LuInCl6 (C2/m)

This crystal was modelled from YInCl6 (C2) by rearranging the Y and In atoms into a pattern of space group C2/c, then replacing Y by Lu, then rearranging the Lu and In atoms into a pattern of space group C2/m.

How was it computed?
HSE06+D3: hybrid DFT (VASP), gave the structure
r2SCAN+D3(BJ): meta-GGA DFT (VASP), relaxed for itself
PET-MAD-S 1.6+D3(BJ): machine-learned potential, relaxed for itself

Computing times, on virtual CPUs of a shared Intel Xeon server
Method | k-points | One run
HSE06+D3 (VASP) | 3×2×2 | 11 min on 16 CPUs
r2SCAN+D3(BJ) (VASP) | 4×3×3 | 3.8 min on 6 CPUs
HSEsol (VASP) | 2×2×2 | 4.1 min on 16 CPUs
HSE06+BSE (VASP) | 4×3×3 | 52 min on 16 CPUs
PET-MAD-S 1.6+D3(BJ) | n/a | under 1 s on 1 CPU
One run is the wall time to compute the 16-atom cell from scratch, at fixed geometry with those k-points, plus any analysis of its bands, orbitals and charges, which differs between methods. Semilocal runs correct the energies, forces and stresses of HSE06+D3 (VASP) for a coarse k-mesh, and a single run's time leaves them out. The time of a method with +BSE in its name includes its semilocal bands and screening, but not the run whose gap it borrows.

HSE06+D3 (VASP): In tests on layered crystals, this functional mostly had a layer's own lattice within 1%, but put the layers 2 to 3% too far apart. The HSE06+D3 k-mesh is coarse, which can put its gap about 0.05 eV off.

Where are the atoms?
Monoclinic, C2/m (No. 12), with a = 12.504 Å, b = 11.417 Å, c = 6.613 Å, β = 100.3°
Cl 4i (0.3779, 0, 0.088), 4i (0.1165, 0, 0.397), 8j (0.1166, 0.3158, 0.367), 8j (0.3826, 0.3260, 0.146)
Lu 4g (0, 0.3303, 0)
In 4h (0, 0.1629, 1/2)

What is known of its stability?
At 0 K, PET-MAD-S 1.6+D3(BJ) finds no imaginary vibration in a supercell of 32 atoms.

What does the calculation predict?
Band gap (eV): HSE06+D3 gives 5.27, r2SCAN+D3(BJ) gives 4.30
Formation energy (eV/atom): r2SCAN+D3(BJ) gives −2.009, PET-MAD-S 1.6+D3(BJ) gives −2.041
Volume per atom (Å³): HSE06+D3 gives 29.02, r2SCAN+D3(BJ) gives 27.47, PET-MAD-S 1.6+D3(BJ) gives 27.49
Bulk modulus (GPa): PET-MAD-S 1.6+D3(BJ) gives 15

In HSE06+D3 the gap is nearly direct in this ordered cell; the valence edge is mainly Cl p; the conduction edge is mainly In s and Cl p. HLE17 in the program VASP has no result, as it failed a test of convergence.